SrMgZn3O5 (Cm)

SrMgZn3O5 was modelled from SrCa4O5 (C2/m) by replacing Ca by Mg, then replacing 75% of the Mg by Zn in an ordered pattern.

Structure relaxed by r2SCAN in the program VASP. Also run on that structure: the hybrid HSE06 (VASP). Relaxed separately: PBEsol (VASP) and the machine-learned potential MACE-MPA-0.

Computing times, on virtual CPUs of a shared Intel Xeon server
Method | k-points | One run
r2SCAN (VASP) | 8×8×8 | 3.6 min on 12 CPUs
PBEsol (VASP) | 8×8×8 | 3.9 min on 2 CPUs
SCAN+rVV10 (VASP) | 8×8×8 | 7.6 min on 6 CPUs
HSE06 (VASP) | 5×5×5 | 40 min on 16 CPUs
MACE-MPA-0 | n/a | 1 s on 1 CPU
One run is the wall time to compute the 10-atom cell from scratch, at fixed geometry with those k-points, plus any analysis of its bands, orbitals and charges, which differs between methods.

A machine-learned potential finds that this structure, once disturbed, distorts and gains at least 27 meV per atom.

The crystal is monoclinic (Cm). Its primitive cell in fractional coordinates:
a, b, c = 3.096, 5.267, 7.642 Å; α, β, γ = 75.39°, 101.69°, 107.09°
O 0.0032 0.5077 0.4987
O 0.7878 0.9014 0.6741
O 0.2083 0.0933 0.3234
O 0.5955 0.3455 0.8455
O 0.4089 0.6583 0.1595
Zn 0.8255 0.4032 0.2478
Zn 0.1733 0.5939 0.7526
Zn 0.3953 0.1996 0.5909
Mg 0.605 0.8003 0.4097
Sr 0.9972 0.9967 0.9977

Sr has 6 O at 2.43 to 2.58 Å; Mg has 6 O at 2.14 to 2.15 Å.

Method | Band gap (eV) | Formation energy (eV/atom) | Volume per atom (Å³) | Harmonic-mean electron mass (m_e)
r2SCAN | 2.11 | −2.064 | 11.42 | 0.285
HSE06 | 3.15 | n/a | n/a | n/a
PBEsol | 1.51 | −1.894 | 11.33 | 0.251
MACE-MPA-0 | n/a | −1.935 | 11.85 | n/a

In r2SCAN the gap is indirect; the valence edge is mainly O p and Zn d; the conduction edge is mainly Zn s and O s.

At 0 K, MACE-MPA-0 finds it unstable against strain.